Relaxed structures: Pt4Pd3

Films of Pt4Pd3 with (100) faces were cut to different thicknesses. Each has the bulk's composition, and bare surfaces. Indices refer to the conventional cell of the ordered crystal (Immm). On the cubic axes of the simpler crystal in which Pd and Pt aren't told apart, (100) is of the type {110}. The in-plane lattice was held at the bulk's, and all atoms relaxed.

Pt4Pd3 (Immm), relaxed in PBEsol:
{"group": "Immm", "cell": {"a": 2.748, "b": 3.905, "c": 19.304}, "sites": [["Pd", "2a", 0, 0, 0], ["Pd", "4i", 0, 0, 0.2859], ["Pt", "4i", 0, 0, 0.1431], ["Pt", "4i", 0, 0, 0.4282]]}

The (100) surface of Pt4Pd3 (Immm), 4.1 Å film, relaxed in r2SCAN:
21
Lattice="19.4465 0 0 0 3.939 0 0 0 15.7478" pbc="T T F"
Pd 4.12 1.97 6.54
Pd 9.723 1.97 6.532
Pd 15.327 1.97 6.54
Pt 1.36 1.97 6.595
Pt 6.946 1.97 6.623
Pt 12.5 1.97 6.623
Pt 18.087 1.97 6.595
Pd 0 0 7.874
Pt 2.781 0 7.874
Pd 5.523 0 7.874
Pt 8.357 0 7.874
Pt 11.09 0 7.874
Pd 13.924 0 7.874
Pt 16.665 0 7.874
Pt 6.946 1.97 9.125
Pt 12.5 1.97 9.125
Pt 1.36 1.97 9.153
Pd 4.12 1.97 9.208
Pd 9.723 1.97 9.216
Pd 15.327 1.97 9.208
Pt 18.087 1.97 9.153

The (100) surface of Pt4Pd3 (Immm), 4.1 Å film, relaxed in PBEsol:
21
Lattice="19.3039 0 0 0 3.9046 0 0 0 15.7478" pbc="T T F"
Pd 9.652 1.952 6.542
Pt 1.353 1.952 6.591
Pd 4.099 1.952 6.552
Pt 6.9 1.952 6.612
Pt 12.404 1.952 6.612
Pd 15.205 1.952 6.552
Pt 17.951 1.952 6.591
Pd 0 0 7.874
Pt 2.76 0 7.874
Pd 5.492 0 7.874
Pt 8.288 0 7.874
Pt 11.016 0 7.874
Pd 13.812 0 7.874
Pt 16.544 0 7.874
Pt 6.9 1.952 9.136
Pt 12.404 1.952 9.136
Pt 1.353 1.952 9.157
Pd 4.099 1.952 9.196
Pd 9.652 1.952 9.205
Pd 15.205 1.952 9.196
Pt 17.951 1.952 9.157

The (100) surface of Pt4Pd3 (Immm), 5.5 Å film, relaxed in r2SCAN:
28
Lattice="19.4465 0 0 0 3.939 0 0 0 17.1217" pbc="T T F"
Pd 9.723 1.97 6.371
Pd 4.135 1.97 6.52
Pd 15.312 1.97 6.52
Pt 6.9 1.97 6.624
Pt 12.546 1.97 6.624
Pt 1.336 1.97 6.734
Pt 18.111 1.97 6.734
Pt 8.336 0 7.607
Pt 11.11 0 7.607
Pt 2.772 0 7.744
Pt 16.674 0 7.744
Pd 5.556 0 7.831
Pd 13.891 0 7.831
Pd 0 0 8.01
Pd 9.723 1.97 9.112
Pd 4.167 1.97 9.291
Pd 15.279 1.97 9.291
Pt 6.951 1.97 9.378
Pt 12.495 1.97 9.378
Pt 1.387 1.97 9.515
Pt 18.059 1.97 9.515
Pt 8.388 0 10.387
Pt 11.059 0 10.387
Pt 2.823 0 10.497
Pt 16.623 0 10.497
Pd 5.589 0 10.602
Pd 13.858 0 10.602
Pd 0 0 10.751

The (100) surface of Pt4Pd3 (Immm), 5.5 Å film, relaxed in PBEsol:
28
Lattice="19.3039 0 0 0 3.9046 0 0 0 17.1217" pbc="T T F"
Pd 9.652 1.952 6.439
Pd 4.112 1.952 6.537
Pd 15.192 1.952 6.537
Pt 6.858 1.952 6.631
Pt 12.446 1.952 6.631
Pt 1.334 1.952 6.694
Pt 17.97 1.952 6.694
Pt 8.269 0 7.68
Pt 11.035 0 7.68
Pt 2.751 0 7.764
Pd 5.513 0 7.837
Pd 13.791 0 7.837
Pt 16.553 0 7.764
Pd 0 0 7.955
Pd 9.652 1.952 9.166
Pd 4.139 1.952 9.285
Pd 15.165 1.952 9.285
Pt 1.383 1.952 9.442
Pt 6.901 1.952 9.358
Pt 12.403 1.952 9.358
Pt 17.921 1.952 9.442
Pt 8.318 0 10.428
Pt 10.986 0 10.428
Pt 2.794 0 10.49
Pt 16.51 0 10.49
Pd 5.54 0 10.585
Pd 13.764 0 10.585
Pd 0 0 10.683

The (100) surface of Pt4Pd3 (Immm), 6.9 Å film, relaxed in r2SCAN:
35
Lattice="19.4465 0 0 0 3.939 0 0 0 18.4956" pbc="T T F"
Pd 4.176 1.97 6.524
Pd 9.723 1.97 6.509
Pd 15.271 1.97 6.524
Pt 1.388 1.97 6.674
Pt 6.948 1.97 6.686
Pt 12.498 1.97 6.686
Pt 18.058 1.97 6.674
Pd 0 0 7.819
Pt 2.815 0 7.761
Pd 5.546 0 7.803
Pt 8.366 0 7.765
Pt 11.081 0 7.765
Pd 13.9 0 7.803
Pt 16.631 0 7.761
Pt 1.418 1.97 9.248
Pd 4.163 1.97 9.248
Pt 6.961 1.97 9.248
Pd 9.723 1.97 9.248
Pt 12.486 1.97 9.248
Pd 15.284 1.97 9.248
Pt 18.029 1.97 9.248
Pd 0 0 10.677
Pt 2.815 0 10.734
Pd 5.546 0 10.693
Pt 8.366 0 10.73
Pt 11.081 0 10.73
Pd 13.9 0 10.693
Pt 16.631 0 10.734
Pt 1.388 1.97 11.822
Pt 6.948 1.97 11.809
Pt 12.498 1.97 11.809
Pt 18.058 1.97 11.822
Pd 4.176 1.97 11.972
Pd 9.723 1.97 11.986
Pd 15.271 1.97 11.972

The (100) surface of Pt4Pd3 (Immm), 6.9 Å film, relaxed in PBEsol:
35
Lattice="19.3039 0 0 0 3.9046 0 0 0 18.4956" pbc="T T F"
Pd 4.138 1.952 6.545
Pd 9.652 1.952 6.532
Pd 15.166 1.952 6.545
Pt 1.37 1.952 6.661
Pt 6.892 1.952 6.679
Pt 12.412 1.952 6.679
Pt 17.933 1.952 6.661
Pd 0 0 7.834
Pt 2.783 0 7.783
Pd 5.504 0 7.82
Pt 8.296 0 7.787
Pt 11.008 0 7.787
Pd 13.799 0 7.82
Pt 16.52 0 7.783
Pt 1.404 1.952 9.248
Pd 4.131 1.952 9.248
Pt 6.906 1.952 9.248
Pd 9.652 1.952 9.248
Pt 12.398 1.952 9.248
Pd 15.173 1.952 9.248
Pt 17.9 1.952 9.248
Pd 0 0 10.662
Pt 2.783 0 10.713
Pd 5.504 0 10.676
Pt 8.296 0 10.708
Pt 11.008 0 10.708
Pd 13.799 0 10.676
Pt 16.52 0 10.713
Pt 1.37 1.952 11.835
Pt 6.892 1.952 11.817
Pt 12.412 1.952 11.817
Pt 17.933 1.952 11.835
Pd 4.138 1.952 11.95
Pd 9.652 1.952 11.964
Pd 15.166 1.952 11.95
